Relaxed structures: NaNO2

One point defect at a time was put into NaNO2: O vacancy; Na interstitial. The perfect cell has 32 atoms. Its lattice was held, and the atoms relaxed.

A neutral O vacancy in NaNO2 (Imm2), 32-atom cell, spin-polarized, relaxed in r2SCAN (VASP):
31
Lattice="0 5.3834 -5.4969 0 5.3834 5.4969 6.9147 5.3834 0" pbc="T T T"
N 0.044 5.356 -4.793
O 1.729 9.103 -2.756
O 1.729 6.976 -2.749
O 5.155 6.989 -2.742
O 5.14 9.115 -2.743
Na 0.009 5.271 -2.253
Na 3.448 5.271 -2.253
Na 3.43 10.828 -2.266
N 1.729 8.042 -2.065
N 5.155 8.053 -2.055
O 0.031 1.033 0.01
O 3.466 4.302 0.02
O 0.011 6.425 0.008
O 3.446 6.425 0.008
O 0.037 9.674 0.022
O 3.42 9.674 0.022
O 6.906 9.685 0.02
O 3.427 11.799 0.01
Na 1.729 2.685 0.426
Na 1.729 8.022 0.479
Na 5.195 8.053 0.491
Na 5.177 13.436 0.491
N 0.027 5.367 0.702
N 3.431 5.367 0.702
N 3.413 10.74 0.704
O 5.218 6.989 2.755
O 1.729 7.291 2.828
O 5.232 9.115 2.754
N 1.729 8.536 3.088
Na 0.027 5.444 3.23
N 5.217 8.053 3.441

A neutral O vacancy in NaNO2 (Imm2), 32-atom cell, spin-polarized, relaxed in PBEsol (Quantum ESPRESSO):
31
Lattice="0 5.4202 -5.5274 0 5.4202 5.5274 7.1429 5.4202 0" pbc="T T T"
N 0.056 5.394 -4.829
O 1.786 7.04 -2.759
O 5.338 7.026 -2.756
O 1.786 9.167 -2.761
O 5.317 9.151 -2.758
Na 0.023 5.285 -2.276
Na 3.548 5.285 -2.276
Na 3.563 10.873 -2.288
N 1.786 8.103 -2.078
N 5.333 8.089 -2.075
O 0.058 1.03 0.005
O 3.592 4.335 0.033
O 0.031 6.46 0.016
O 3.54 6.46 0.016
O 0.039 9.746 0.026
O 3.533 9.746 0.026
O 7.122 9.756 0.033
O 3.513 11.87 0.005
Na 1.786 2.722 0.442
Na 1.786 8.085 0.458
Na 5.361 8.094 0.476
Na 5.354 13.514 0.476
N 0.044 5.402 0.707
N 3.527 5.402 0.707
N 3.515 10.814 0.699
O 5.376 7.026 2.771
O 5.397 9.151 2.769
O 1.786 7.463 2.856
Na 0.008 5.453 3.239
N 1.786 8.689 3.154
N 5.381 8.089 3.452

A neutral Na interstitial in NaNO2 (Imm2), 32-atom cell, spin-polarized, relaxed in r2SCAN (VASP):
{"group": "Fmm2", "cell": {"a": 10.767, "b": 13.829, "c": 10.994}, "sites": [["N", "8b", 0.25, 0.25, 0.3119], ["N", "8c", 0, 0.1307, 0.5651], ["N", "8c", 0, 0.1365, 0.0578], ["N", "8d", 0.2444, 0, 0.3101], ["Na", "4a", 0, 0, 0.2061], ["Na", "8b", 0.25, 0.25, 0.0816], ["Na", "8c", 0, 0.1195, 0.8314], ["Na", "8c", 0, 0.1504, 0.3453], ["Na", "8d", 0.243, 0, 0.5773], ["O", "8d", 0.1419, 0, 0.3692], ["O", "8d", 0.1603, 0, 0.8763], ["O", "16e", 0.0989, 0.1248, 0.6273], ["O", "16e", 0.1005, 0.1268, 0.1237], ["O", "16e", 0.1527, 0.2397, 0.875]]}

A neutral Na interstitial in NaNO2 (Imm2), 32-atom cell, spin-polarized, relaxed in PBEsol (Quantum ESPRESSO):
{"group": "Fmm2", "cell": {"a": 10.84, "b": 14.286, "c": 11.055}, "sites": [["N", "8b", 0.25, 0.25, 0.3114], ["N", "8c", 0, 0.1318, 0.5658], ["N", "8c", 0, 0.1394, 0.0594], ["N", "8d", 0.2454, 0, 0.3098], ["Na", "4a", 0, 0, 0.2067], ["Na", "8b", 0.25, 0.25, 0.0822], ["Na", "8c", 0, 0.1199, 0.8321], ["Na", "8c", 0, 0.1517, 0.3486], ["Na", "8d", 0.2375, 0, 0.577], ["O", "8d", 0.1429, 0, 0.3676], ["O", "8d", 0.1603, 0, 0.8766], ["O", "16e", 0.0983, 0.1258, 0.6273], ["O", "16e", 0.0993, 0.1267, 0.1222], ["O", "16e", 0.1533, 0.2397, 0.874]]}
